Relaxed structures: MnFeAl2

Biaxial strain was applied to MnFeAl2 in the (100) plane. Positive strain is tensile. The atoms and the rest of the lattice relaxed, so that the only stress is the imposed one.

MnFeAl2 (P4/mmm), spin-polarized, relaxed in HSE06 (our DFT code) (doubtful):
{"group": "P4/mmm", "cell": {"a": 2.843, "c": 7.121}, "sites": [["Al", "2h", 0.5, 0.5, 0.2762], ["Fe", "1b", 0, 0, 0.5], ["Mn", "1a", 0, 0, 0]]}

MnFeAl2 (P4/mmm), spin-polarized, relaxed in LDA (CP2K):
{"group": "P4/mmm", "cell": {"a": 2.812, "c": 5.843}, "sites": [["Al", "2h", 0.5, 0.5, 0.2688], ["Fe", "1b", 0, 0, 0.5], ["Mn", "1a", 0, 0, 0]]}

MnFeAl2 (P4/mmm), -1% biaxial strain in the (100) plane, spin-polarized, relaxed in PBEsol (our DFT code):
{"group": "Pmmm", "cell": {"a": 2.824, "b": 2.877, "c": 5.85}, "sites": [["Al", "2t", 0.5, 0.5, 0.2677], ["Fe", "1c", 0, 0, 0.5], ["Mn", "1a", 0, 0, 0]]}

MnFeAl2 (P4/mmm), -1% biaxial strain in the (100) plane, spin-polarized, relaxed in r2SCAN (our DFT code) (doubtful):
{"group": "Pmmm", "cell": {"a": 2.863, "b": 3.195, "c": 5.904}, "sites": [["Al", "2t", 0.5, 0.5, 0.2693], ["Fe", "1c", 0, 0, 0.5], ["Mn", "1a", 0, 0, 0]]}

MnFeAl2 (P4/mmm), -1% biaxial strain in the (100) plane, spin-polarized, relaxed in HSE06 (our DFT code) (doubtful):
{"group": "Pmmm", "cell": {"a": 2.844, "b": 3.004, "c": 6.6}, "sites": [["Al", "2t", 0.5, 0.5, 0.257], ["Fe", "1c", 0, 0, 0.5], ["Mn", "1a", 0, 0, 0]]}

MnFeAl2 (P4/mmm), +1% biaxial strain in the (100) plane, spin-polarized, relaxed in PBEsol (our DFT code):
{"group": "Pmmm", "cell": {"a": 2.829, "b": 2.881, "c": 5.968}, "sites": [["Al", "2t", 0.5, 0.5, 0.269], ["Fe", "1c", 0, 0, 0.5], ["Mn", "1a", 0, 0, 0]]}

MnFeAl2 (P4/mmm), +1% biaxial strain in the (100) plane, spin-polarized, relaxed in r2SCAN (our DFT code) (doubtful):
{"group": "Pmmm", "cell": {"a": 2.921, "b": 3.11, "c": 6.023}, "sites": [["Al", "2t", 0.5, 0.5, 0.2713], ["Fe", "1c", 0, 0, 0.5], ["Mn", "1a", 0, 0, 0]]}

MnFeAl2 (P4/mmm), +1% biaxial strain in the (100) plane, spin-polarized, relaxed in HSE06 (our DFT code) (doubtful):
{"group": "Pmmm", "cell": {"a": 2.807, "b": 2.902, "c": 6.733}, "sites": [["Al", "2t", 0.5, 0.5, 0.2571], ["Fe", "1c", 0, 0, 0.5], ["Mn", "1a", 0, 0, 0]]}

MnFeAl2 (P4/mmm), +2% biaxial strain in the (100) plane, spin-polarized, relaxed in PBEsol (our DFT code):
{"group": "Pmmm", "cell": {"a": 2.807, "b": 2.909, "c": 6.027}, "sites": [["Al", "2t", 0.5, 0.5, 0.2695], ["Fe", "1c", 0, 0, 0.5], ["Mn", "1a", 0, 0, 0]]}

MnFeAl2 (P4/mmm), +2% biaxial strain in the (100) plane, spin-polarized, relaxed in HSE06 (our DFT code) (doubtful):
{"group": "Pmmm", "cell": {"a": 2.792, "b": 2.93, "c": 6.8}, "sites": [["Al", "2t", 0.5, 0.5, 0.2576], ["Fe", "1c", 0, 0, 0.5], ["Mn", "1a", 0, 0, 0]]}

MnFeAl2 (P4/mmm), +2% biaxial strain in the (100) plane, other dimensions held, spin-polarized, relaxed in PBEsol (our DFT code):
{"group": "Pmmm", "cell": {"a": 2.852, "b": 2.909, "c": 6.027}, "sites": [["Al", "2t", 0.5, 0.5, 0.2705], ["Fe", "1c", 0, 0, 0.5], ["Mn", "1a", 0, 0, 0]]}

MnFeAl2 (P4/mmm), +2% biaxial strain in the (100) plane, other dimensions held, spin-polarized, relaxed in r2SCAN (our DFT code) (doubtful):
{"group": "Pmmm", "cell": {"a": 2.892, "b": 2.95, "c": 6.083}, "sites": [["Al", "2t", 0.5, 0.5, 0.2703], ["Fe", "1c", 0, 0, 0.5], ["Mn", "1a", 0, 0, 0]]}

MnFeAl2 (P4/mmm), +2% biaxial strain in the (100) plane, other dimensions held, spin-polarized, relaxed in HSE06 (our DFT code) (doubtful):
{"group": "Pmmm", "cell": {"a": 2.873, "b": 2.93, "c": 6.8}, "sites": [["Al", "2t", 0.5, 0.5, 0.2579], ["Fe", "1c", 0, 0, 0.5], ["Mn", "1a", 0, 0, 0]]}
